Relaxed structures from a DFT study of Zr on Mg's site in MgF2 (P42/mnm)

They can include metastable forms and reference structures, such as a clean host or a free molecule. Learned potentials proposed many of the starting structures, and made any amorphous part.

A periodic cell (F128Mg63Zr, atomic moments summing to 1.5 μB), relaxed in r2SCAN:
192
Lattice="-9.2388 -9.2388 0 9.2388 -9.2388 0 0 -9.2388 12.1788" pbc="T T T"
Zr -0.002 -18.476 0.006
F -1.398 -15.282 0.007
F -3.217 -12.464 0
F 1.399 -12.47 0
F 5.988 -12.49 0.004
F -6.033 -10.617 0.011
F -1.394 -10.644 -0.001
F 3.216 -10.646 0.001
Mg 4.616 -9.251 0.006
Mg 0 -9.239 -0.001
F 1.394 -7.834 0
F -1.4 -6.008 -0.001
F 3.217 -6.014 -0.001
Mg -4.62 -4.619 0
Mg -0.003 -4.605 0.001
Mg 4.619 -4.62 -0.001
F 7.644 -10.695 0.06
Mg -2.345 -16.17 1.546
Mg 2.345 -16.144 1.537
F -3.715 -14.764 1.516
F 0.91 -14.786 1.52
F -5.522 -12.951 1.521
F -0.91 -12.958 1.517
F 3.706 -12.953 1.532
Mg -6.911 -11.57 1.541
Mg -2.309 -11.552 1.518
Mg 2.305 -11.555 1.522
F 0.909 -10.152 1.513
F -3.706 -10.147 1.514
F -5.513 -8.321 1.532
F -0.912 -8.326 1.514
F 3.696 -8.327 1.515
Mg -2.308 -6.923 1.52
Mg 2.306 -6.92 1.517
F -3.714 -5.531 1.532
F 0.906 -5.517 1.518
F -0.927 -3.708 1.53
Mg 6.851 -11.601 1.585
F 5.484 -10.17 1.555
F -1.084 -17.625 1.802
F -8.316 -10.208 1.753
Mg -4.617 -13.858 3.048
Mg -0.007 -13.869 3.044
F -3.219 -12.457 3.04
F 1.395 -12.472 3.039
F -1.399 -10.639 3.035
F 3.206 -10.642 3.046
Mg -4.611 -9.244 3.046
Mg 0 -9.239 3.025
F -3.217 -7.839 3.04
F 1.395 -7.834 3.033
F -1.402 -6.015 3.042
F 3.219 -6.013 3.038
Mg -0.004 -4.614 3.05
F 1.389 -17.078 3.051
F -3.302 -17.03 3.084
F 3.217 -15.262 3.066
F -1.422 -15.244 3.059
Mg 4.603 -13.874 3.056
F -7.82 -12.487 3.066
F 5.989 -12.487 3.097
F -5.995 -10.655 3.061
F 7.82 -10.689 3.089
Mg 4.593 -9.232 3.056
Mg -0.03 -18.489 3.172
F 0.911 -10.154 4.537
F -0.912 -8.325 4.537
F 0.915 -19.394 4.638
F -0.931 -17.564 4.649
F 3.705 -17.574 4.566
Mg -2.326 -16.159 4.58
Mg 2.297 -16.181 4.578
F 0.903 -14.776 4.568
F 5.521 -14.78 4.571
F -3.707 -14.749 4.574
F 3.699 -12.96 4.573
F 8.322 -12.954 4.577
F -5.522 -12.944 4.569
F -0.907 -12.946 4.565
Mg -6.923 -11.553 4.578
Mg 2.306 -11.558 4.562
Mg 6.915 -11.558 4.602
Mg -2.307 -11.55 4.559
F -3.701 -10.146 4.569
F 5.523 -10.147 4.57
F 3.686 -8.335 4.578
Mg -2.312 -6.927 4.562
Mg 2.309 -6.921 4.553
F 0.905 -5.531 4.566
Mg 0.005 -9.235 6.035
F -1.399 -19.885 6.112
Mg -0.005 -18.482 6.143
F -3.231 -17.067 6.103
F 1.394 -17.083 6.106
F 3.213 -15.268 6.091
F 7.835 -15.253 6.08
F -6.011 -15.247 6.069
F -1.403 -15.249 6.097
Mg 0 -13.858 6.089
Mg 4.613 -13.87 6.09
Mg -4.613 -13.846 6.088
F -7.835 -12.463 6.098
F 1.403 -12.467 6.081
F 6.011 -12.469 6.108
F -3.213 -12.449 6.087
F -6.013 -10.641 6.098
F -1.394 -10.634 6.072
F 3.231 -10.65 6.075
Mg -4.62 -9.239 6.089
Mg 4.619 -9.239 6.089
F -3.226 -7.837 6.079
F 1.399 -7.831 6.066
Mg 0 -4.619 6.089
F 0.931 -10.152 7.528
F -0.915 -8.323 7.54
F -0.905 -22.185 7.612
Mg -2.309 -20.796 7.625
Mg 2.312 -20.789 7.616
F -3.687 -19.382 7.6
F 0.912 -19.392 7.641
F -5.524 -17.57 7.608
F -0.911 -17.563 7.641
F 3.701 -17.571 7.609
Mg -6.915 -16.158 7.576
Mg -2.306 -16.159 7.616
Mg 2.307 -16.167 7.618
Mg 6.923 -16.164 7.599
F -8.322 -14.762 7.601
F -3.699 -14.756 7.605
F 0.907 -14.771 7.613
F 5.522 -14.773 7.609
F 3.707 -12.967 7.604
F -5.521 -12.937 7.606
F -0.903 -12.94 7.61
Mg 2.326 -11.557 7.597
Mg -2.298 -11.535 7.6
F -3.705 -10.142 7.612
Mg 0.03 -9.228 9.005
Mg 0.004 -23.102 9.128
F -3.219 -21.703 9.14
F 1.402 -21.702 9.136
F -1.396 -19.882 9.145
F 3.217 -19.878 9.138
Mg -4.593 -18.485 9.122
Mg 4.611 -18.472 9.132
F -3.206 -17.075 9.132
F 1.399 -17.077 9.143
F 5.995 -17.062 9.117
F -7.82 -17.027 9.089
F 3.219 -15.259 9.138
F -5.989 -15.23 9.081
F -1.395 -15.245 9.139
F 7.82 -15.23 9.112
Mg 4.617 -13.858 9.129
Mg -4.603 -13.842 9.122
Mg 0.007 -13.848 9.133
F -3.217 -12.455 9.112
F 1.421 -12.471 9.119
F 3.301 -10.687 9.094
F -1.389 -10.639 9.127
Mg -0.001 -18.478 9.153
F 8.316 -17.509 10.426
F 1.084 -10.089 10.378
F 0.927 -24.008 10.648
F 3.713 -22.185 10.646
F 5.513 -19.396 10.646
F -5.485 -17.547 10.623
Mg -6.851 -16.116 10.594
Mg 6.911 -16.147 10.637
F -3.706 -14.763 10.646
Mg -2.345 -11.572 10.641
Mg 2.345 -11.546 10.632
F -0.907 -22.199 10.659
Mg -2.306 -20.797 10.661
Mg 2.308 -20.793 10.658
F -3.697 -19.39 10.663
F 0.911 -19.391 10.664
F -0.909 -17.564 10.665
F 3.706 -17.57 10.664
Mg -2.305 -16.161 10.655
Mg 2.309 -16.164 10.66
F 0.91 -14.758 10.661
F 5.522 -14.765 10.657
F 3.715 -12.953 10.662
F -0.91 -12.93 10.657
F -7.645 -17.022 12.118
Mg 0.003 -23.112 12.177
Mg -4.616 -18.466 12.172
F -3.216 -17.07 12.177
F 6.033 -17.1 12.167
F -5.988 -15.226 12.174
F 1.398 -12.435 12.171

A periodic cell (F128Mg63Zr, charge -2, atomic moments summing to 1.4 μB), relaxed in r2SCAN:
192
Lattice="-9.2388 -9.2388 0 9.2388 -9.2388 0 0 -9.2388 12.1788" pbc="T T T"
F -1.471 -15.198 0.01
Mg 0.042 -13.924 0.007
Mg 4.612 -13.86 0.007
F -3.096 -12.55 0.006
F 6.004 -12.463 0.011
F 1.389 -12.439 0.004
F -1.389 -10.629 0.014
F 3.206 -10.629 0.006
F 7.766 -10.641 0.003
Mg -4.795 -9.357 0.009
Mg -0.004 -9.23 0.005
Mg 4.621 -9.243 0.006
Zr -8.874 -9.066 0.036
F -3.235 -7.884 0.005
F 1.402 -7.834 0.001
F 6.009 -7.839 0.004
F -1.407 -6.031 0.005
F 3.217 -6.01 0.015
Mg -0.008 -4.609 0.007
F -6.806 -9.856 0.249
Mg 2.189 -16.253 1.445
Mg -2.346 -16.125 1.532
F -3.755 -14.748 1.519
F -0.894 -12.927 1.541
F 3.713 -12.919 1.535
Mg -2.309 -11.559 1.521
Mg 2.294 -11.557 1.528
Mg -6.891 -11.489 1.473
Mg 6.933 -11.529 1.539
F -3.717 -10.171 1.548
F 5.499 -10.151 1.542
F 0.91 -10.139 1.527
F -0.908 -8.326 1.528
F 3.697 -8.332 1.527
Mg -2.348 -6.957 1.512
Mg 2.317 -6.915 1.525
F -3.696 -5.524 1.534
F 0.899 -5.541 1.521
F -0.921 -3.712 1.535
F 0.949 -14.65 1.617
F -5.62 -13.036 1.643
F -5.402 -8.231 1.602
F -1.059 -17.58 1.706
F -8.52 -10.404 1.857
Mg 4.587 -13.887 3.028
Mg -0.007 -9.24 3.041
F 1.392 -7.843 3.043
F -1.399 -6.023 3.04
Mg 0.003 -4.615 3.041
Mg -0.061 -18.473 3.144
F -3.29 -17.032 3.081
F 3.191 -15.26 3.057
F -1.439 -15.219 3.081
Mg -4.63 -13.881 3.069
Mg -0.01 -13.834 3.069
F -7.798 -12.531 3.085
F -3.222 -12.473 3.057
F 5.996 -12.481 3.057
F 1.382 -12.417 3.081
F -6.004 -10.631 3.055
F -1.405 -10.638 3.057
F 3.206 -10.629 3.054
F 7.73 -10.621 3.13
Mg -4.609 -9.22 3.054
Mg 4.605 -9.235 3.056
F -3.172 -7.861 3.082
F 3.22 -6.058 3.084
F 1.351 -17.104 3.199
Mg -6.941 -11.549 4.545
F 0.87 -19.42 4.648
F 3.724 -17.559 4.595
Mg -2.331 -16.157 4.582
Mg 2.307 -16.16 4.565
F -3.721 -14.762 4.603
F 5.523 -14.78 4.561
F 0.898 -14.749 4.602
F 3.702 -12.952 4.565
F 8.312 -12.957 4.573
F -5.525 -12.946 4.598
F -0.921 -12.937 4.598
Mg -2.325 -11.553 4.566
Mg 6.887 -11.573 4.59
Mg 2.311 -11.545 4.579
F -3.71 -10.155 4.578
F 5.493 -10.158 4.59
F 0.911 -10.144 4.564
F -0.9 -8.326 4.568
F 3.682 -8.345 4.587
Mg -2.298 -6.923 4.567
Mg 2.291 -6.941 4.579
F 0.889 -5.549 4.573
F -0.97 -17.571 4.653
F -1.428 -19.891 6.114
Mg -0.023 -18.486 6.125
F -3.242 -17.065 6.105
F 1.378 -17.086 6.101
F -6.026 -15.258 6.091
F 3.208 -15.272 6.098
F -1.416 -15.247 6.105
Mg -4.636 -13.853 6.11
Mg -0.004 -13.858 6.107
Mg 4.604 -13.879 6.068
F -7.839 -12.461 6.092
F -3.235 -12.459 6.095
F 1.402 -12.468 6.093
F 5.998 -12.477 6.104
F 3.221 -10.653 6.101
F -6.019 -10.646 6.083
F -1.414 -10.646 6.084
Mg -4.621 -9.244 6.087
Mg -0.001 -9.248 6.077
Mg 4.608 -9.238 6.102
F -3.216 -7.845 6.086
F 1.393 -7.84 6.089
F -1.398 -6.021 6.088
Mg -0.001 -4.615 6.083
F -0.927 -22.185 7.594
Mg -2.331 -20.801 7.63
Mg 2.309 -20.776 7.605
F -3.701 -19.389 7.602
F 0.907 -19.378 7.627
F -5.525 -17.573 7.604
F -0.92 -17.565 7.635
F 3.684 -17.601 7.596
Mg -6.922 -16.153 7.629
Mg -2.314 -16.155 7.623
Mg 2.284 -16.202 7.604
Mg 6.934 -16.18 7.611
F -3.719 -14.761 7.621
F 0.89 -14.794 7.619
F 5.542 -14.787 7.566
F -8.33 -14.742 7.59
F -0.926 -12.962 7.617
F 3.714 -12.984 7.584
F -5.541 -12.947 7.626
Mg -2.33 -11.563 7.614
Mg 2.315 -11.571 7.627
F -3.724 -10.153 7.611
F 0.903 -10.183 7.554
F -0.944 -8.353 7.565
F -7.883 -17.087 9.003
Mg -0.006 -23.071 9.123
F -3.239 -21.717 9.143
F 1.384 -21.653 9.107
F -1.389 -19.896 9.127
F 3.207 -19.866 9.134
Mg -4.599 -18.478 9.136
Mg 4.605 -18.47 9.136
F -3.21 -17.069 9.111
F 1.385 -17.085 9.15
F 5.97 -17.047 9.115
F 3.251 -15.362 9.077
F -6.029 -15.276 9.149
F 7.816 -15.229 9.109
Mg -0.006 -13.863 9.148
Mg 4.634 -13.937 9.093
F -3.238 -12.469 9.136
F 1.413 -12.516 9.09
F -1.437 -10.653 9.097
F 3.293 -10.7 9.115
Mg -0.008 -9.255 9.078
Mg -0.011 -18.482 9.153
F -1.405 -15.264 9.151
Mg -4.649 -13.881 9.161
F 0.924 -10.321 10.388
F 8.223 -17.588 10.504
F 3.54 -13.217 10.483
F 0.947 -23.893 10.574
F 5.504 -19.39 10.644
F -3.624 -19.343 10.62
F -5.482 -17.584 10.606
F -0.894 -22.168 10.651
F 3.718 -22.154 10.654
Mg -2.303 -20.793 10.674
Mg 2.296 -20.795 10.66
F 0.907 -19.381 10.665
F -0.914 -17.568 10.661
F 3.699 -17.573 10.667
Mg -2.349 -16.198 10.679
Mg 2.328 -16.148 10.66
Mg 6.918 -16.141 10.661
F -3.692 -14.756 10.658
F 0.904 -14.778 10.663
F 5.513 -14.762 10.662
F -0.919 -12.954 10.659
Mg 2.401 -11.6 10.667
Mg -2.313 -11.539 10.664
Mg -7.058 -16.259 10.755
F -5.329 -20.676 11.994
F 3.249 -24.445 12.177
Mg -4.702 -22.945 12.164
F 1.415 -12.464 12.176

A periodic cell (F128Mg63Zr, charge -1, atomic moments summing to 0.7 μB), relaxed in r2SCAN:
192
Lattice="-9.2388 -9.2388 0 9.2388 -9.2388 0 0 -9.2388 12.1788" pbc="T T T"
F -1.408 -15.273 0.004
Mg 0.021 -13.892 -0.001
F -1.389 -10.646 0.006
Mg -4.731 -9.342 0
Mg -0.003 -9.241 0
Mg 4.616 -9.25 0
Zr -8.863 -9.101 0.04
F 3.229 -6.036 0.006
Mg -4.632 -4.635 -0.001
Mg -0.001 -4.602 -0.001
F -3.23 -3.235 0.005
F -6.908 -9.781 0.249
Mg 2.221 -16.228 1.466
Mg -2.342 -16.147 1.53
F -3.73 -14.769 1.516
F -0.909 -12.952 1.53
F 3.707 -12.94 1.522
Mg -2.312 -11.564 1.516
Mg 2.3 -11.561 1.52
Mg -6.847 -11.511 1.471
Mg 6.919 -11.54 1.532
F -3.697 -10.158 1.546
F 0.911 -10.15 1.519
F 5.5 -10.158 1.532
F -0.909 -8.332 1.518
F 3.705 -8.335 1.523
Mg -2.334 -6.951 1.507
Mg 2.313 -6.926 1.52
F -3.705 -5.535 1.522
F 0.914 -5.526 1.506
F -0.908 -3.694 1.524
F -0.97 -17.57 1.61
F 0.921 -14.698 1.576
F -5.592 -13.051 1.599
F -5.427 -8.253 1.577
F -8.509 -10.35 1.832
F 3.184 -15.268 3.039
Mg 4.592 -13.89 3.025
F -3.224 -12.479 3.047
F 6.001 -12.484 3.047
F -1.399 -10.65 3.047
F -5.997 -10.629 3.036
F 3.21 -10.642 3.044
Mg -4.598 -9.217 3.05
Mg -0.005 -9.246 3.03
F 1.392 -7.845 3.036
F -1.391 -6.016 3.027
Mg 0.014 -4.61 3.033
F -3.245 -17.071 3.062
F 1.355 -17.113 3.144
F -1.424 -15.251 3.066
Mg -4.628 -13.884 3.061
Mg -0.009 -13.851 3.06
F -7.789 -12.506 3.051
F 1.387 -12.443 3.059
F 7.732 -10.608 3.107
Mg 4.607 -9.246 3.051
F -3.177 -7.851 3.067
F 3.224 -6.059 3.068
Mg -0.074 -18.474 3.17
Mg -6.933 -11.551 4.544
F 0.913 -10.156 4.55
F 0.876 -19.417 4.637
F 3.719 -17.567 4.581
Mg -2.333 -16.16 4.585
Mg 2.303 -16.174 4.56
F -3.721 -14.772 4.587
F 0.897 -14.768 4.588
F 5.524 -14.784 4.553
F -0.919 -12.951 4.584
F 3.703 -12.964 4.557
F -5.524 -12.95 4.583
F 8.324 -12.948 4.559
Mg -2.321 -11.56 4.561
Mg 2.312 -11.557 4.565
Mg 6.89 -11.574 4.582
F -3.707 -10.158 4.57
F 5.498 -10.164 4.583
F -0.899 -8.332 4.555
F 3.694 -8.343 4.574
Mg -2.292 -6.923 4.557
Mg 2.296 -6.943 4.57
F 0.901 -5.543 4.562
F -0.96 -17.565 4.652
F -1.422 -19.894 6.104
Mg -0.017 -18.493 6.134
F -3.24 -17.069 6.103
F 1.383 -17.093 6.095
F -6.024 -15.263 6.087
F 3.211 -15.278 6.087
F -1.415 -15.249 6.103
Mg -4.633 -13.858 6.102
Mg -0.002 -13.864 6.1
Mg 4.609 -13.885 6.067
F -7.836 -12.463 6.084
F -3.227 -12.467 6.09
F 1.404 -12.476 6.082
F 6.005 -12.484 6.097
F -1.407 -10.651 6.08
F 3.223 -10.657 6.086
F -6.018 -10.648 6.08
Mg 0.004 -9.255 6.058
Mg -4.618 -9.248 6.083
Mg 4.61 -9.243 6.095
F -3.213 -7.848 6.075
F 1.396 -7.847 6.083
F -1.395 -6.021 6.079
Mg 0.002 -4.617 6.075
F -0.924 -22.196 7.594
Mg -2.327 -20.806 7.622
Mg 2.31 -20.788 7.603
F -3.698 -19.391 7.598
F 0.909 -19.389 7.63
F -5.53 -17.577 7.604
F -0.92 -17.57 7.635
F 3.7 -17.594 7.598
Mg -6.924 -16.162 7.617
Mg -2.313 -16.158 7.622
Mg 2.292 -16.2 7.602
Mg 6.937 -16.185 7.595
F -8.328 -14.755 7.588
F -3.72 -14.767 7.617
F 0.899 -14.79 7.614
F 5.543 -14.798 7.572
F -5.54 -12.956 7.622
F -0.914 -12.954 7.616
F 3.715 -12.991 7.587
Mg -2.323 -11.564 7.609
Mg 2.323 -11.575 7.607
F -3.717 -10.158 7.605
F 0.909 -10.183 7.553
F -0.932 -8.352 7.559
F -7.881 -17.086 9.034
Mg -0.01 -9.255 9.046
Mg -0.004 -23.089 9.117
F -3.234 -21.723 9.137
F 1.388 -21.678 9.114
F -1.387 -19.904 9.124
F 3.212 -19.878 9.129
Mg -4.597 -18.477 9.127
Mg 4.611 -18.484 9.129
F -3.216 -17.066 9.116
F 1.387 -17.088 9.143
F 6.015 -17.084 9.123
F -1.4 -15.26 9.149
F 3.247 -15.346 9.089
F 7.834 -15.266 9.115
Mg 0.003 -13.863 9.139
Mg 4.64 -13.935 9.094
F -3.231 -12.472 9.132
F 1.421 -12.498 9.102
F 3.295 -10.698 9.103
F -1.427 -10.639 9.111
Mg -0.009 -18.488 9.151
F -6.035 -15.281 9.152
Mg -4.643 -13.883 9.151
F 0.962 -10.249 10.409
F 3.603 -13.186 10.528
F 0.921 -23.939 10.602
F -0.907 -22.191 10.647
F 5.507 -19.398 10.644
F -3.623 -19.342 10.613
F -5.514 -17.602 10.618
F 8.317 -17.588 10.6
Mg 2.429 -11.618 10.635
F 3.713 -22.172 10.653
Mg -2.305 -20.798 10.662
Mg 2.301 -20.798 10.653
F 0.909 -19.391 10.661
F -0.913 -17.573 10.66
F 3.708 -17.576 10.657
Mg -7.027 -16.235 10.716
Mg -2.335 -16.192 10.671
Mg 2.321 -16.162 10.654
Mg 6.923 -16.165 10.653
F -3.7 -14.767 10.656
F 0.919 -14.763 10.663
F 5.537 -14.786 10.658
F -0.908 -12.94 10.653
Mg -2.323 -11.549 10.659
F -5.394 -20.551 12.029
F 3.223 -24.478 12.17
Mg -4.662 -23.029 12.166
F -3.135 -21.777 12.175
F 1.389 -21.689 12.176
F 3.208 -19.878 12.177
F 7.764 -19.859 12.177
F -3.234 -17.117 12.176
F 1.4 -17.08 12.175
F 6.024 -17.095 12.178
F -1.402 -15.261 12.177
F 1.402 -12.405 12.16

A periodic cell (F128Mg63Zr, charge +1, atomic moments summing to 0.8 μB), relaxed in r2SCAN:
192
Lattice="-9.2388 -9.2388 0 9.2388 -9.2388 0 0 -9.2388 12.1788" pbc="T T T"
F -1.356 -15.33 0.002
Mg 0.004 -13.861 0.001
F -3.224 -12.463 0.001
F 1.411 -12.478 0
F 3.236 -10.652 0.001
F 7.787 -10.689 0.002
F -6.087 -10.594 0.001
F -1.402 -10.643 0
Mg -4.618 -9.234 0.001
Mg 0 -9.239 0.001
Mg 4.618 -9.244 0.001
F 6.086 -7.884 0.001
F -7.787 -7.789 0
F -3.237 -7.825 0.001
F 1.402 -7.835 0.001
F -6.011 -6.012 0
F -1.411 -6 0.001
F 3.223 -6.015 0
Mg -4.62 -4.62 0.001
Mg -0.004 -4.617 0.001
Mg 4.619 -4.62 0.001
F -3.228 -3.227 0.001
F 1.356 -3.149 0.001
Mg -2.341 -16.14 1.549
F -3.714 -14.765 1.514
F 0.914 -14.79 1.522
F -5.525 -12.953 1.514
F -0.919 -12.973 1.516
F 3.715 -12.956 1.53
Mg -6.898 -11.578 1.548
Mg -2.311 -11.551 1.518
Mg 2.312 -11.553 1.52
F -3.731 -10.157 1.516
F 0.915 -10.154 1.51
F 5.548 -10.153 1.522
F -5.548 -8.326 1.523
F -0.915 -8.324 1.51
F 3.731 -8.32 1.516
Mg -2.312 -6.924 1.52
Mg 2.311 -6.926 1.518
F -3.716 -5.522 1.53
F 0.919 -5.505 1.516
F -0.914 -3.688 1.523
Mg 2.378 -16.102 1.578
Mg 6.86 -11.616 1.579
F -0.92 -17.561 1.693
F -8.319 -10.158 1.693
F 1.403 -17.075 3.045
Mg -4.619 -13.858 3.05
F -3.223 -12.462 3.034
F 1.406 -12.473 3.034
F -1.401 -10.641 3.03
F 3.232 -10.646 3.035
F 7.834 -10.643 3.045
Mg 0 -9.238 3.017
F -3.233 -7.832 3.034
F 1.401 -7.836 3.03
F -1.406 -6.004 3.034
F 3.223 -6.015 3.034
F -3.222 -17.075 3.056
F -1.404 -15.258 3.056
F 3.232 -15.248 3.092
Mg -0.002 -13.859 3.05
Mg 4.619 -13.859 3.067
F -7.835 -12.459 3.056
F 6.007 -12.471 3.092
F -6.017 -10.643 3.057
Mg -4.618 -9.241 3.051
Mg 4.617 -9.237 3.05
Mg 0.002 -4.619 3.051
Mg 0 -18.479 3.204
F 0.915 -10.153 4.527
F -0.915 -8.323 4.528
F 0.918 -19.397 4.644
F -0.919 -17.562 4.644
F 3.698 -17.575 4.567
Mg -2.32 -16.16 4.59
Mg 2.307 -16.172 4.599
F -3.711 -14.767 4.563
F 0.904 -14.781 4.567
F 5.53 -14.769 4.576
F -5.527 -12.95 4.563
F -0.91 -12.949 4.564
F 3.708 -12.949 4.576
F 8.335 -12.936 4.568
Mg -6.92 -11.558 4.591
Mg -2.311 -11.55 4.553
Mg 2.312 -11.553 4.556
Mg 6.931 -11.546 4.599
F -3.709 -10.148 4.565
F 5.54 -10.143 4.567
F 3.71 -8.328 4.565
Mg -2.313 -6.925 4.556
Mg 2.312 -6.926 4.552
F 0.91 -5.528 4.565
Mg 0 -9.238 6.018
F -1.398 -19.875 6.112
F -3.227 -17.074 6.104
F 1.396 -17.082 6.111
F -6.019 -15.258 6.075
F -1.403 -15.252 6.103
F 3.219 -15.259 6.105
F 7.835 -15.25 6.076
Mg -4.619 -13.858 6.086
Mg 0 -13.858 6.09
Mg 4.619 -13.859 6.094
F -7.835 -12.466 6.104
F -3.219 -12.458 6.075
F 1.403 -12.466 6.077
F 6.018 -12.459 6.104
F -6.012 -10.643 6.104
F -1.396 -10.635 6.069
F 3.227 -10.643 6.076
Mg -4.62 -9.239 6.09
Mg 4.619 -9.239 6.09
F -3.227 -7.835 6.076
F 1.398 -7.842 6.068
Mg 0 -4.62 6.09
Mg -0.001 -18.478 6.162
F 0.919 -10.155 7.536
F -0.918 -8.32 7.536
F -0.911 -22.188 7.615
Mg -2.312 -20.79 7.627
Mg 2.313 -20.791 7.624
F -3.709 -19.388 7.615
F -5.54 -17.574 7.613
F 3.708 -17.568 7.615
Mg -6.931 -16.171 7.58
Mg -2.313 -16.164 7.624
Mg 2.31 -16.166 7.627
Mg 6.92 -16.159 7.59
F -8.336 -14.781 7.612
F -3.708 -14.768 7.604
F 0.909 -14.768 7.615
F 5.527 -14.767 7.617
F 3.71 -12.95 7.617
F -5.53 -12.948 7.604
F -0.904 -12.937 7.613
Mg 2.319 -11.557 7.59
Mg -2.307 -11.545 7.581
F -3.699 -10.142 7.613
F 0.914 -19.394 7.652
F -0.915 -17.563 7.652
Mg 0 -9.237 8.977
Mg -0.002 -23.098 9.13
F -3.224 -21.701 9.146
F 1.406 -21.712 9.146
F 3.232 -19.885 9.146
Mg -4.618 -18.48 9.13
Mg 4.618 -18.476 9.13
F -7.834 -17.073 9.134
F -3.232 -17.071 9.146
F 6.016 -17.074 9.123
F 3.223 -15.255 9.146
F 7.834 -15.258 9.124
F -6.007 -15.246 9.088
F -1.406 -15.244 9.146
Mg -4.619 -13.858 9.113
Mg 0.002 -13.858 9.13
Mg 4.619 -13.858 9.131
F -3.232 -12.469 9.088
F 1.404 -12.459 9.124
F -1.404 -10.642 9.135
F 3.222 -10.642 9.124
F -1.401 -19.881 9.15
Mg 0 -18.479 9.163
F 1.401 -17.076 9.15
F 8.318 -17.558 10.488
F 0.921 -10.158 10.487
Mg -6.861 -16.101 10.602
Mg 6.897 -16.139 10.632
Mg -2.378 -11.614 10.602
Mg 2.341 -11.577 10.632
F 0.914 -24.028 10.658
F -0.919 -22.212 10.665
F 3.716 -22.194 10.651
Mg -2.311 -20.791 10.663
Mg 2.312 -20.792 10.66
F -3.731 -19.397 10.665
F 0.915 -19.393 10.671
F 5.548 -19.391 10.658
F -5.548 -17.564 10.658
F -0.915 -17.563 10.671
F 3.731 -17.56 10.665
Mg -2.312 -16.164 10.66
Mg 2.311 -16.166 10.662
F -3.716 -14.761 10.651
F 5.525 -14.764 10.667
F 0.919 -14.744 10.665
F 3.714 -12.952 10.667
F -0.914 -12.927 10.659
Zr 0 -9.239 12.173
